Relaxed structures: Sr2Cu2MgO2Se2

In Sr2Cu2MgO2Se2, every Cu atom was replaced by Li, Ag or Au. Each began in the structure of Sr2Cu2MgO2Se2, and the atoms and the lattice relaxed within its symmetry.

Sr2Cu2MgO2Se2 (I4/mmm), relaxed in r2SCAN+D3(BJ)-ATM:
{"group": "I4/mmm", "cell": {"a": 4.047, "c": 18.144}, "sites": [["Cu", "4d", 0, 0.5, 0.25], ["Mg", "2a", 0, 0, 0], ["O", "4c", 0, 0.5, 0], ["Se", "4e", 0, 0, 0.1692], ["Sr", "4e", 0, 0, 0.4118]]}

Sr2Li2MgO2Se2 (I4/mmm), relaxed in PBEsol:
{"group": "I4/mmm", "cell": {"a": 4.068, "c": 18.528}, "sites": [["Li", "4d", 0, 0.5, 0.25], ["Mg", "2a", 0, 0, 0], ["O", "4c", 0, 0.5, 0], ["Se", "4e", 0, 0, 0.1677], ["Sr", "4e", 0, 0, 0.4146]]}

Sr2Au2MgO2Se2 (I4/mmm), unstable to distortion according to a learned potential, relaxed in PBEsol:
{"group": "I4/mmm", "cell": {"a": 4.097, "c": 19.084}, "sites": [["Au", "4d", 0, 0.5, 0.25], ["Mg", "2a", 0, 0, 0], ["O", "4c", 0, 0.5, 0], ["Se", "4e", 0, 0, 0.1535], ["Sr", "4e", 0, 0, 0.4161]]}

Sr2Au2MgO2Se2 (I4/mmm), unstable to distortion according to a learned potential, relaxed in r2SCAN+D3(BJ)-ATM:
{"group": "I4/mmm", "cell": {"a": 4.101, "c": 19.39}, "sites": [["Au", "4d", 0, 0.5, 0.25], ["Mg", "2a", 0, 0, 0], ["O", "4c", 0, 0.5, 0], ["Se", "4e", 0, 0, 0.1526], ["Sr", "4e", 0, 0, 0.4171]]}
